Relaxed structures: K4Ta3NbO12

In K4Ta3NbO12, every K atom was replaced by Li, Na, Rb or Cs. Each began in the structure of K4Ta3NbO12, and the atoms and the lattice relaxed within its symmetry.

K4Ta3NbO12 (Im-3m), relaxed in PBEsol (Quantum ESPRESSO):
{"group": "Im-3m", "cell": {"a": 7.956}, "sites": [["K", "8c", 0.25, 0.25, 0.25], ["Nb", "2a", 0, 0, 0], ["O", "12d", 0, 0.25, 0.5], ["O", "12e", 0, 0, 0.2503], ["Ta", "6b", 0, 0, 0.5]]}

Li4Ta3NbO12 (Im-3m), unstable to distortion according to a learned potential, relaxed in PBEsol (Quantum ESPRESSO):
{"group": "Im-3m", "cell": {"a": 7.839}, "sites": [["Li", "8c", 0.25, 0.25, 0.25], ["Nb", "2a", 0, 0, 0], ["O", "12d", 0, 0.25, 0.5], ["O", "12e", 0, 0, 0.2502], ["Ta", "6b", 0, 0, 0.5]]}

Na4Ta3NbO12 (Im-3m), unstable to distortion according to a learned potential, relaxed in HSE06 (VASP):
{"group": "Im-3m", "cell": {"a": 7.877}, "sites": [["Na", "8c", 0.25, 0.25, 0.25], ["Nb", "2a", 0, 0, 0], ["O", "12d", 0, 0.25, 0.5], ["O", "12e", 0, 0, 0.2495], ["Ta", "6b", 0, 0, 0.5]]}

Na4Ta3NbO12 (Im-3m), unstable to distortion according to a learned potential, relaxed in PBEsol (Quantum ESPRESSO):
{"group": "Im-3m", "cell": {"a": 7.874}, "sites": [["Na", "8c", 0.25, 0.25, 0.25], ["Nb", "2a", 0, 0, 0], ["O", "12d", 0, 0.25, 0.5], ["O", "12e", 0, 0, 0.2502], ["Ta", "6b", 0, 0, 0.5]]}

Rb4Ta3NbO12 (Im-3m), unstable to distortion according to a learned potential, relaxed in PBEsol (Quantum ESPRESSO):
{"group": "Im-3m", "cell": {"a": 8.035}, "sites": [["Nb", "2a", 0, 0, 0], ["O", "12d", 0, 0.25, 0.5], ["O", "12e", 0, 0, 0.2504], ["Rb", "8c", 0.25, 0.25, 0.25], ["Ta", "6b", 0, 0, 0.5]]}

Cs4Ta3NbO12 (Im-3m), unstable to distortion according to a learned potential, relaxed in PBEsol (Quantum ESPRESSO):
{"group": "Im-3m", "cell": {"a": 8.175}, "sites": [["Cs", "8c", 0.25, 0.25, 0.25], ["Nb", "2a", 0, 0, 0], ["O", "12d", 0, 0.25, 0.5], ["O", "12e", 0, 0, 0.2506], ["Ta", "6b", 0, 0, 0.5]]}

Cs4Ta3NbO12 (Im-3m), unstable to distortion according to a learned potential, relaxed in r2SCAN (VASP):
{"group": "Im-3m", "cell": {"a": 8.236}, "sites": [["Cs", "8c", 0.25, 0.25, 0.25], ["Nb", "2a", 0, 0, 0], ["O", "12d", 0, 0.25, 0.5], ["O", "12e", 0, 0, 0.2504], ["Ta", "6b", 0, 0, 0.5]]}

Rb4Ta3NbO12 (Im-3m), held on the lattice of K4Ta3NbO12, relaxed in HSE06 (VASP):
{"group": "Im-3m", "cell": {"a": 7.972}, "sites": [["Nb", "2a", 0, 0, 0], ["O", "12d", 0, 0.25, 0.5], ["O", "12e", 0, 0, 0.2496], ["Rb", "8c", 0.25, 0.25, 0.25], ["Ta", "6b", 0, 0, 0.5]]}

Rb4Ta3NbO12 (Im-3m), held on the lattice of K4Ta3NbO12, relaxed in PBEsol (Quantum ESPRESSO):
{"group": "Im-3m", "cell": {"a": 7.956}, "sites": [["Nb", "2a", 0, 0, 0], ["O", "12d", 0, 0.25, 0.5], ["O", "12e", 0, 0, 0.2503], ["Rb", "8c", 0.25, 0.25, 0.25], ["Ta", "6b", 0, 0, 0.5]]}
